Tetragonal KSr2Nb3O10 from first principles

KSr2Nb3O10 was derived from CsSr2Nb3O10 (P4/mmm) by replacing Cs by K.

How was it computed?
The DFT code relaxed the cell in r2SCAN, with the DFT code's soft PAW datasets, plane waves to 500 eV, Gaussian smearing of 0.02 eV. That geometry also served for the hybrid HSE06. A copy was also relaxed with PBEsol.

Computing times, on virtual CPUs of a shared Intel Xeon server
Method | k-points | One run
r2SCAN | 7×7×2 | 2.4 min on 1 CPU
PBEsol | 7×7×2 | 98 s on 1 CPU
r2SCAN+D3(BJ)-ATM | 7×7×2 | 69 s on 1 CPU
HSE06 | 4×4×1 | 1.9 min on 1 CPU
DD-RSH-CAM | 4×4×1 | 2.3 min on 1 CPU
One run is the wall time to compute the 16-atom cell from scratch, at fixed geometry with those k-points, plus any analysis of its bands, orbitals and charges, which differs between methods. One run of DD-RSH-CAM leaves out the run for its permittivity.

A machine-learned potential finds that this structure, once disturbed, distorts and gains at least 9 meV per atom.

Where are the atoms?
Tetragonal, P4/mmm (No. 123), with a = 3.926 Å, c = 15.170 Å
O 2e (0, 1/2, 1/2), 2h (1/2, 1/2, 0.0952), 2h (1/2, 1/2, 0.3713), 4i (0, 1/2, 0.2389)
Sr 2g (0, 0, 0.3534)
Nb 1d (1/2, 1/2, 1/2), 2h (1/2, 1/2, 0.2113)
K 1a (0, 0, 0)

K has 8 O at 3.13 Å.

What does the calculation predict?
Property | r2SCAN | HSE06 | PBEsol
Band gap (eV) | 2.00 | 2.92 | 1.53
Formation energy (eV/atom) | −3.050 | n/a | −2.861
Volume per atom (Å³) | 14.61 | n/a | 14.47
Harmonic-mean electron mass (m_e) | 0.439 | n/a | 0.403
Mean electronic permittivity | 4.14 | n/a | 4.54
Highest TO phonon at Γ (cm⁻¹) | 946 | n/a | 928

In r2SCAN the gap is indirect; the valence edge is mainly O p; the conduction edge is mainly Nb d. The hybrid DD-RSH-CAM in a DFT program disagrees on the band gap, giving 4.23 eV.

What is known of its stability?
At 0 K, r2SCAN finds it unstable, with imaginary vibration at the zone centre (down to 43i cm⁻¹).